Cubic KLaSi2O6 from first principles

KLaSi2O6 was derived from KLaSn2O6 (Imm2; itself made from SrSnO3 by substitution) by replacing Sn by Si.

Method
We optimised the atoms and lattice with plane-wave HSE06 in our DFT code, keeping the symmetry. For comparison we relaxed it with r2SCAN (our DFT code), the machine-learned potential MACE-MPA-0 and r2SCAN+D3(BJ) (our DFT code).

Computing times, on virtual CPUs of a shared AMD EPYC server
Method | k-points | One run
HSE06 (our DFT code) | 6×6×6 | 64 s on 2 CPUs
HSE06 (VASP) | 3×3×3 | not given
r2SCAN (our DFT code) | 6×6×6 | 12 s on 1 CPU
r2SCAN+D3(BJ) (our DFT code) | 6×6×6 | 9.1 s on 1 CPU
LC-ωPBE (our DFT code) | 3×3×3 | 34 s on 1 CPU
MACE-MPA-0 | n/a | under 1 s on 1 CPU
One run is the wall time to compute the 10-atom cell from scratch, at fixed geometry with those k-points, plus any analysis of its bands, orbitals and charges, which differs between methods. Semilocal runs correct the energies, forces and stresses of HSE06 (VASP) and LC-ωPBE (our DFT code) for a coarse k-mesh, and a single run's time leaves them out.

Structure
The crystal is cubic (Fm-3m). Its primitive cell in fractional coordinates:
a, b, c = 5.162, 5.162, 5.162 Å; α, β, γ = 120°, 90°, 120°
O 0.5 0 0
O 0 0.5 0
O 0 0 0.5
O 0.5 0.5 0.5
O 0.5 0.5 0
O 0 0.5 0.5
K 0 0 0
Si 0.25 0.5 0.75
Si 0.75 0.5 0.25
La 0.5 0 0.5

Si has 6 O at 1.82 to 1.83 Å.

Properties
Property | HSE06 | r2SCAN | MACE-MPA-0 | r2SCAN+D3(BJ)
Band gap (eV) | 4.84 | 3.73 | n/a | 3.88
Formation energy (eV/atom) | −2.678 | −2.837 | −2.732 | −2.915
Volume per atom (Å³) | 9.73 | 9.80 | 10.03 | 9.71
Mean static permittivity | n/a | n/a | n/a | 22.0
Bulk modulus (GPa) | n/a | n/a | 216 | n/a
Harmonic-mean electron mass (m_e) | n/a | 0.335 | n/a | 0.340

In HSE06 the gap is direct; the valence edge is mainly O p; the conduction edge is mainly Si s and O s. LC-ωPBE typically makes a semiconductor's gap 4.5 eV too wide. The hybrid LC-ωPBE in our DFT code disagrees on the band gap, giving 10.79 eV.

Stability
At 0 K, PBEsol in our DFT code finds no imaginary vibration at the zone centre.